Relaxed structures: HfZr2Ni3Al3

Biaxial strain was applied to HfZr2Ni3Al3 in the (001) plane. Positive strain is tensile. Indices refer to the conventional cell of the ordered crystal (Amm2). On the hexagonal axes of the simpler crystal in which Zr and Hf aren't told apart, (001) is of the type {11-20}. The atoms and the rest of the lattice relaxed, so that the only stress is the imposed one.

HfZr2Ni3Al3 (Amm2), +1.5% biaxial strain in the (001) plane, relaxed in PBE (VASP):
{"group": "Amm2", "cell": {"a": 3.56, "b": 12.058, "c": 6.797}, "sites": [["Al", "2a", 0, 0, 0.2474], ["Al", "4d", 0, 0.1245, 0.8754], ["Hf", "2b", 0.5, 0, 0.5901], ["Ni", "2b", 0.5, 0, 0.997], ["Ni", "4d", 0, 0.1648, 0.5005], ["Zr", "4e", 0.5, 0.2045, 0.2069]]}

HfZr2Ni3Al3 (Amm2), +3% biaxial strain in the (001) plane, relaxed in PBE (VASP):
{"group": "Amm2", "cell": {"a": 3.613, "b": 12.236, "c": 6.707}, "sites": [["Al", "2a", 0, 0, 0.2461], ["Al", "4d", 0, 0.1243, 0.8755], ["Hf", "2b", 0.5, 0, 0.5894], ["Ni", "2b", 0.5, 0, 0.9974], ["Ni", "4d", 0, 0.1648, 0.4997], ["Zr", "4e", 0.5, 0.2039, 0.2084]]}

HfZr2Ni3Al3 (Amm2), +4.5% biaxial strain in the (001) plane, relaxed in PBE (VASP):
{"group": "Amm2", "cell": {"a": 3.665, "b": 12.414, "c": 6.621}, "sites": [["Al", "2a", 0, 0, 0.2452], ["Al", "4d", 0, 0.1243, 0.8754], ["Hf", "2b", 0.5, 0, 0.5892], ["Ni", "2b", 0.5, 0, 0.9982], ["Ni", "4d", 0, 0.1646, 0.4989], ["Zr", "4e", 0.5, 0.2033, 0.2094]]}

HfZr2Ni3Al3 (Amm2), +4.5% biaxial strain in the (001) plane, other dimensions held, relaxed in PBE (VASP):
{"group": "Amm2", "cell": {"a": 3.665, "b": 12.414, "c": 6.893}, "sites": [["Al", "2a", 0, 0, 0.2464], ["Al", "4d", 0, 0.1243, 0.8752], ["Hf", "2b", 0.5, 0, 0.5901], ["Ni", "2b", 0.5, 0, 0.9965], ["Ni", "4d", 0, 0.1644, 0.5], ["Zr", "4e", 0.5, 0.2038, 0.2083]]}
